Relaxed structures: Ga8P7Sb

Biaxial strain was applied to Ga8P7Sb in the (001) plane. Positive strain is tensile. The atoms and the rest of the lattice relaxed, so that the only stress is the imposed one.

Ga8P7Sb (I-42m), relaxed in HSE06 (VASP):
{"group": "I-42m", "cell": {"a": 5.544, "c": 22.148}, "sites": [["Ga", "8i", 0.2343, 0.2343, 0.0674], ["Ga", "8i", 0.2441, 0.2441, 0.3108], ["P", "2a", 0, 0, 0], ["P", "4e", 0, 0, 0.2476], ["P", "8h", 0, 0.5, 0.1283], ["Sb", "2b", 0, 0, 0.5]]}

Ga8P7Sb (I-42m), -1.6% biaxial strain in the (001) plane, relaxed in HSE06 (VASP):
{"group": "I-42m", "cell": {"a": 5.452, "c": 22.454}, "sites": [["Ga", "8i", 0.234, 0.234, 0.0674], ["Ga", "8i", 0.2439, 0.2439, 0.3108], ["P", "2a", 0, 0, 0], ["P", "4e", 0, 0, 0.2476], ["P", "8h", 0, 0.5, 0.1282], ["Sb", "2b", 0, 0, 0.5]]}

Ga8P7Sb (I-42m), -1.6% biaxial strain in the (001) plane, relaxed in PBEsol (VASP):
{"group": "I-42m", "cell": {"a": 5.432, "c": 22.356}, "sites": [["Ga", "8i", 0.2334, 0.2334, 0.0676], ["Ga", "8i", 0.2431, 0.2431, 0.3108], ["P", "2a", 0, 0, 0], ["P", "4e", 0, 0, 0.2473], ["P", "8h", 0, 0.5, 0.1283], ["Sb", "2b", 0, 0, 0.5]]}

Ga8P7Sb (I-42m), -1.6% biaxial strain in the (001) plane, relaxed in r2SCAN (VASP):
{"group": "I-42m", "cell": {"a": 5.447, "c": 22.402}, "sites": [["Ga", "8i", 0.2338, 0.2338, 0.0675], ["Ga", "8i", 0.2438, 0.2438, 0.3108], ["P", "2a", 0, 0, 0], ["P", "4e", 0, 0, 0.2476], ["P", "8h", 0, 0.5, 0.1283], ["Sb", "2b", 0, 0, 0.5]]}

Ga8P7Sb (I-42m), -0.8% biaxial strain in the (001) plane, relaxed in HSE06 (VASP):
{"group": "I-42m", "cell": {"a": 5.496, "c": 22.301}, "sites": [["Ga", "8i", 0.2342, 0.2342, 0.0674], ["Ga", "8i", 0.244, 0.244, 0.3108], ["P", "2a", 0, 0, 0], ["P", "4e", 0, 0, 0.2476], ["P", "8h", 0, 0.5, 0.1283], ["Sb", "2b", 0, 0, 0.5]]}

Ga8P7Sb (I-42m), -0.8% biaxial strain in the (001) plane, relaxed in PBEsol (VASP):
{"group": "I-42m", "cell": {"a": 5.476, "c": 22.2}, "sites": [["Ga", "8i", 0.2335, 0.2335, 0.0676], ["Ga", "8i", 0.2434, 0.2434, 0.3107], ["P", "2a", 0, 0, 0], ["P", "4e", 0, 0, 0.2473], ["P", "8h", 0, 0.5, 0.1283], ["Sb", "2b", 0, 0, 0.5]]}

Ga8P7Sb (I-42m), -0.8% biaxial strain in the (001) plane, relaxed in r2SCAN (VASP):
{"group": "I-42m", "cell": {"a": 5.492, "c": 22.253}, "sites": [["Ga", "8i", 0.234, 0.234, 0.0675], ["Ga", "8i", 0.2438, 0.2438, 0.3107], ["P", "2a", 0, 0, 0], ["P", "4e", 0, 0, 0.2475], ["P", "8h", 0, 0.5, 0.1283], ["Sb", "2b", 0, 0, 0.5]]}

Ga8P7Sb (I-42m), +0.8% biaxial strain in the (001) plane, relaxed in HSE06 (VASP):
{"group": "I-42m", "cell": {"a": 5.585, "c": 22.003}, "sites": [["Ga", "8i", 0.2344, 0.2344, 0.0675], ["Ga", "8i", 0.2442, 0.2442, 0.3107], ["P", "2a", 0, 0, 0], ["P", "4e", 0, 0, 0.2476], ["P", "8h", 0, 0.5, 0.1283], ["Sb", "2b", 0, 0, 0.5]]}

Ga8P7Sb (I-42m), +0.8% biaxial strain in the (001) plane, relaxed in PBEsol (VASP):
{"group": "I-42m", "cell": {"a": 5.564, "c": 21.883}, "sites": [["Ga", "8i", 0.2338, 0.2338, 0.0676], ["Ga", "8i", 0.2436, 0.2436, 0.3107], ["P", "2a", 0, 0, 0], ["P", "4e", 0, 0, 0.2473], ["P", "8h", 0, 0.5, 0.1284], ["Sb", "2b", 0, 0, 0.5]]}

Ga8P7Sb (I-42m), +0.8% biaxial strain in the (001) plane, relaxed in r2SCAN (VASP):
{"group": "I-42m", "cell": {"a": 5.58, "c": 21.952}, "sites": [["Ga", "8i", 0.2342, 0.2342, 0.0675], ["Ga", "8i", 0.2441, 0.2441, 0.3107], ["P", "2a", 0, 0, 0], ["P", "4e", 0, 0, 0.2476], ["P", "8h", 0, 0.5, 0.1284], ["Sb", "2b", 0, 0, 0.5]]}

Ga8P7Sb (I-42m), +1.6% biaxial strain in the (001) plane, relaxed in HSE06 (VASP):
{"group": "I-42m", "cell": {"a": 5.629, "c": 21.842}, "sites": [["Ga", "8i", 0.2345, 0.2345, 0.0674], ["Ga", "8i", 0.2442, 0.2442, 0.3107], ["P", "2a", 0, 0, 0], ["P", "4e", 0, 0, 0.2476], ["P", "8h", 0, 0.5, 0.1283], ["Sb", "2b", 0, 0, 0.5]]}

Ga8P7Sb (I-42m), +1.6% biaxial strain in the (001) plane, relaxed in PBEsol (VASP):
{"group": "I-42m", "cell": {"a": 5.608, "c": 21.721}, "sites": [["Ga", "8i", 0.2339, 0.2339, 0.0676], ["Ga", "8i", 0.2437, 0.2437, 0.3107], ["P", "2a", 0, 0, 0], ["P", "4e", 0, 0, 0.2473], ["P", "8h", 0, 0.5, 0.1284], ["Sb", "2b", 0, 0, 0.5]]}

Ga8P7Sb (I-42m), +1.6% biaxial strain in the (001) plane, relaxed in r2SCAN (VASP):
{"group": "I-42m", "cell": {"a": 5.624, "c": 21.798}, "sites": [["Ga", "8i", 0.2343, 0.2343, 0.0675], ["Ga", "8i", 0.2442, 0.2442, 0.3107], ["P", "2a", 0, 0, 0], ["P", "4e", 0, 0, 0.2476], ["P", "8h", 0, 0.5, 0.1284], ["Sb", "2b", 0, 0, 0.5]]}

Ga8P7Sb (I-42m), +1.6% biaxial strain in the (001) plane, other dimensions held, relaxed in HSE06 (VASP):
{"group": "I-42m", "cell": {"a": 5.629, "c": 22.15}, "sites": [["Ga", "8i", 0.2346, 0.2346, 0.0674], ["Ga", "8i", 0.2444, 0.2444, 0.3107], ["P", "2a", 0, 0, 0], ["P", "4e", 0, 0, 0.2478], ["P", "8h", 0, 0.5, 0.1283], ["Sb", "2b", 0, 0, 0.5]]}

Ga8P7Sb (I-42m), +1.6% biaxial strain in the (001) plane, other dimensions held, relaxed in PBEsol (VASP):
{"group": "I-42m", "cell": {"a": 5.608, "c": 22.042}, "sites": [["Ga", "8i", 0.2341, 0.2341, 0.0675], ["Ga", "8i", 0.2439, 0.2439, 0.3107], ["P", "2a", 0, 0, 0], ["P", "4e", 0, 0, 0.2475], ["P", "8h", 0, 0.5, 0.1284], ["Sb", "2b", 0, 0, 0.5]]}

Ga8P7Sb (I-42m), +1.6% biaxial strain in the (001) plane, other dimensions held, relaxed in r2SCAN (VASP):
{"group": "I-42m", "cell": {"a": 5.624, "c": 22.105}, "sites": [["Ga", "8i", 0.2344, 0.2344, 0.0675], ["Ga", "8i", 0.2444, 0.2444, 0.3107], ["P", "2a", 0, 0, 0], ["P", "4e", 0, 0, 0.2478], ["P", "8h", 0, 0.5, 0.1284], ["Sb", "2b", 0, 0, 0.5]]}
